Relaxed structures: Sr2CeWS6

Hydrostatic pressure was applied to Sr2CeWS6. The atoms and the lattice relaxed at each pressure.

Sr2CeWS6 (P4/mmm), at 2 GPa, spin-polarized, relaxed in PBEsol (GPAW):
{"group": "P4/mmm", "cell": {"a": 4.912, "c": 9.854}, "sites": [["Ce", "1b", 0, 0, 0.5], ["S", "2e", 0, 0.5, 0.5], ["S", "2f", 0, 0.5, 0], ["S", "2g", 0, 0, 0.238], ["Sr", "2h", 0.5, 0.5, 0.2468], ["W", "1a", 0, 0, 0]]}

Sr2CeWS6 (P4/mmm), at 4 GPa, spin-polarized, relaxed in PBEsol (GPAW):
{"group": "P4/mmm", "cell": {"a": 4.872, "c": 9.789}, "sites": [["Ce", "1b", 0, 0, 0.5], ["S", "2e", 0, 0.5, 0.5], ["S", "2f", 0, 0.5, 0], ["S", "2g", 0, 0, 0.2387], ["Sr", "2h", 0.5, 0.5, 0.2491], ["W", "1a", 0, 0, 0]]}

Sr2CeWS6 (P4/mmm), at 8 GPa, spin-polarized, relaxed in PBEsol (GPAW):
{"group": "P4/mmm", "cell": {"a": 4.804, "c": 9.671}, "sites": [["Ce", "1b", 0, 0, 0.5], ["S", "2e", 0, 0.5, 0.5], ["S", "2f", 0, 0.5, 0], ["S", "2g", 0, 0, 0.2397], ["Sr", "2h", 0.5, 0.5, 0.2511], ["W", "1a", 0, 0, 0]]}
